Relaxed structures: Sc2Cu2Sn

Films of Sc2Cu2Sn with (110) faces were cut to different thicknesses. Each has the bulk's composition, and bare surfaces. Indices refer to the conventional cell of the ordered crystal (Cmmm). The in-plane lattice was held at the bulk's, and all atoms relaxed.

Sc2Cu2Sn (Cmmm), relaxed in PBEsol:
{"group": "Cmmm", "cell": {"a": 4.146, "b": 13.108, "c": 3.254}, "sites": [["Cu", "4j", 0, 0.2986, 0.5], ["Sc", "4i", 0, 0.1322, 0], ["Sn", "2c", 0, 0.5, 0.5]]}

Sc2Cu2Sn (Cmmm), relaxed in r2SCAN+SOC:
{"group": "Cmmm", "cell": {"a": 4.184, "b": 13.158, "c": 3.298}, "sites": [["Cu", "4j", 0, 0.2982, 0.5], ["Sc", "4i", 0, 0.1325, 0], ["Sn", "2c", 0, 0.5, 0.5]]}

The (110) surface of Sc2Cu2Sn (Cmmm), 3.9 Å film, relaxed in r2SCAN:
5
Lattice="3.2976 0 0 0 6.9068 0 0 0 15.9005" pbc="T T F"
Cu 1.649 3.148 6.871
Sc 0 5.327 6.974
Sn 1.649 0.626 7.95
Sc 0 2.831 8.926
Cu 1.649 5.01 9.029

The (110) surface of Sc2Cu2Sn (Cmmm), 3.9 Å film, relaxed in PBEsol:
5
Lattice="3.2544 0 0 0 6.8741 0 0 0 15.9005" pbc="T T F"
Cu 1.627 3.128 6.901
Sc 0 5.291 6.954
Sn 1.627 0.623 7.95
Sc 0 2.829 8.946
Cu 1.627 4.992 8.999

The (110) surface of Sc2Cu2Sn (Cmmm), 3.9 Å film, relaxed in r2SCAN+SOC:
5
Lattice="3.2975 0 0 0 6.9039 0 0 0 15.9005" pbc="T T F"
Cu 1.649 3.147 6.87
Sc 0 5.325 6.974
Sn 1.649 0.625 7.95
Sc 0 2.83 8.927
Cu 1.649 5.008 9.03

The (110) surface of Sc2Cu2Sn (Cmmm), 7.9 Å film, relaxed in r2SCAN:
10
Lattice="3.2976 0 0 0 6.9068 0 0 0 19.8401" pbc="T T F"
Sc 0 5.434 6.776
Cu 1.649 3.274 7.144
Sn 1.649 0.756 7.846
Cu 1.649 5.051 8.779
Sc 0 2.899 9.399
Sc 0 6.51 10.441
Cu 1.649 4.358 11.061
Sn 1.649 1.747 11.994
Cu 1.649 6.135 12.696
Sc 0 3.976 13.064

The (110) surface of Sc2Cu2Sn (Cmmm), 7.9 Å film, relaxed in PBEsol:
10
Lattice="3.2544 0 0 0 6.8741 0 0 0 19.8401" pbc="T T F"
Sc 0 5.381 6.779
Cu 1.627 3.237 7.164
Sn 1.627 0.733 7.862
Cu 1.627 5.029 8.784
Sc 0 2.881 9.389
Sc 0 6.484 10.451
Cu 1.627 4.336 11.056
Sn 1.627 1.757 11.978
Cu 1.627 6.128 12.676
Sc 0 3.984 13.061

The (110) surface of Sc2Cu2Sn (Cmmm), 7.9 Å film, relaxed in r2SCAN+SOC:
10
Lattice="3.2975 0 0 0 6.9039 0 0 0 19.8401" pbc="T T F"
Sc 0 5.431 6.774
Cu 1.649 3.272 7.143
Sn 1.649 0.755 7.848
Cu 1.649 5.049 8.779
Sc 0 2.898 9.398
Sc 0 6.507 10.442
Cu 1.649 4.357 11.061
Sn 1.649 1.747 11.992
Cu 1.649 6.133 12.698
Sc 0 3.974 13.066

The (110) surface of Sc2Cu2Sn (Cmmm), 11.8 Å film, relaxed in r2SCAN:
15
Lattice="3.2976 0 0 0 6.9068 0 0 0 23.7797" pbc="T T F"
Sc 0 5.409 6.781
Cu 1.649 3.263 7.124
Sn 1.649 0.743 7.818
Cu 1.649 5.033 8.797
Sc 0 2.901 9.362
Sc 0 6.509 10.428
Cu 1.649 4.395 11.12
Sn 1.649 1.877 11.89
Cu 1.649 6.266 12.66
Sc 0 4.152 13.352
Sc 0 0.853 14.418
Cu 1.649 5.627 14.982
Sn 1.649 3.011 15.962
Cu 1.649 0.491 16.655
Sc 0 5.252 16.999

The (110) surface of Sc2Cu2Sn (Cmmm), 11.8 Å film, relaxed in PBEsol:
15
Lattice="3.2544 0 0 0 6.8741 0 0 0 23.7797" pbc="T T F"
Sc 0 5.364 6.793
Cu 1.627 3.231 7.162
Sn 1.627 0.726 7.845
Cu 1.627 5.016 8.81
Sc 0 2.885 9.378
Sc 0 6.487 10.442
Cu 1.627 4.373 11.122
Sn 1.627 1.868 11.89
Cu 1.627 6.237 12.658
Sc 0 4.123 13.338
Sc 0 0.851 14.402
Cu 1.627 5.595 14.969
Sn 1.627 3.01 15.934
Cu 1.627 0.505 16.618
Sc 0 5.246 16.987

The (110) surface of Sc2Cu2Sn (Cmmm), 11.8 Å film, relaxed in r2SCAN+SOC:
15
Lattice="3.2975 0 0 0 6.9039 0 0 0 23.7797" pbc="T T F"
Sc 0 5.408 6.78
Cu 1.649 3.262 7.124
Sn 1.649 0.743 7.82
Cu 1.649 5.032 8.797
Sc 0 2.901 9.362
Sc 0 6.507 10.427
Cu 1.649 4.393 11.12
Sn 1.649 1.876 11.89
Cu 1.649 6.263 12.66
Sc 0 4.149 13.353
Sc 0 0.852 14.417
Cu 1.649 5.625 14.983
Sn 1.649 3.009 15.96
Cu 1.649 0.49 16.655
Sc 0 5.248 17

The (110) surface of Sc2Cu2Sn (Cmmm), 15.8 Å film, relaxed in r2SCAN:
20
Lattice="3.2976 0 0 0 6.9068 0 0 0 27.7193" pbc="T T F"
Sc 0 5.415 6.757
Cu 1.649 3.26 7.108
Sn 1.649 0.742 7.8
Cu 1.649 5.027 8.773
Sc 0 2.895 9.361
Sc 0 6.495 10.417
Cu 1.649 4.393 11.1
Sn 1.649 1.862 11.862
Cu 1.649 6.246 12.677
Sc 0 4.149 13.33
Sc 0 0.856 14.39
Cu 1.649 5.666 15.043
Sn 1.649 3.143 15.857
Cu 1.649 0.612 16.619
Sc 0 5.417 17.302
Sc 0 2.11 18.358
Cu 1.649 6.885 18.946
Sn 1.649 4.263 19.919
Cu 1.649 1.745 20.611
Sc 0 6.497 20.962

The (110) surface of Sc2Cu2Sn (Cmmm), 15.8 Å film, relaxed in PBEsol:
20
Lattice="3.2544 0 0 0 6.8741 0 0 0 27.7193" pbc="T T F"
Sc 0 5.363 6.79
Cu 1.627 3.225 7.163
Sn 1.627 0.723 7.844
Cu 1.627 5.009 8.806
Sc 0 2.881 9.387
Sc 0 6.478 10.447
Cu 1.627 4.373 11.121
Sn 1.627 1.857 11.873
Cu 1.627 6.223 12.684
Sc 0 4.127 13.336
Sc 0 0.855 14.383
Cu 1.627 5.633 15.035
Sn 1.627 3.125 15.846
Cu 1.627 0.609 16.598
Sc 0 5.377 17.273
Sc 0 2.101 18.332
Cu 1.627 6.846 18.913
Sn 1.627 4.259 19.876
Cu 1.627 1.757 20.557
Sc 0 6.492 20.929

The (110) surface of Sc2Cu2Sn (Cmmm), 15.8 Å film, relaxed in r2SCAN+SOC:
20
Lattice="3.2975 0 0 0 6.9039 0 0 0 27.7193" pbc="T T F"
Sc 0 5.414 6.757
Cu 1.649 3.259 7.108
Sn 1.649 0.743 7.802
Cu 1.649 5.025 8.773
Sc 0 2.895 9.36
Sc 0 6.494 10.416
Cu 1.649 4.392 11.101
Sn 1.649 1.862 11.862
Cu 1.649 6.244 12.677
Sc 0 4.147 13.33
Sc 0 0.856 14.389
Cu 1.649 5.663 15.043
Sn 1.649 3.141 15.858
Cu 1.649 0.612 16.619
Sc 0 5.413 17.303
Sc 0 2.108 18.359
Cu 1.649 6.882 18.946
Sn 1.649 4.261 19.917
Cu 1.649 1.744 20.612
Sc 0 6.493 20.963
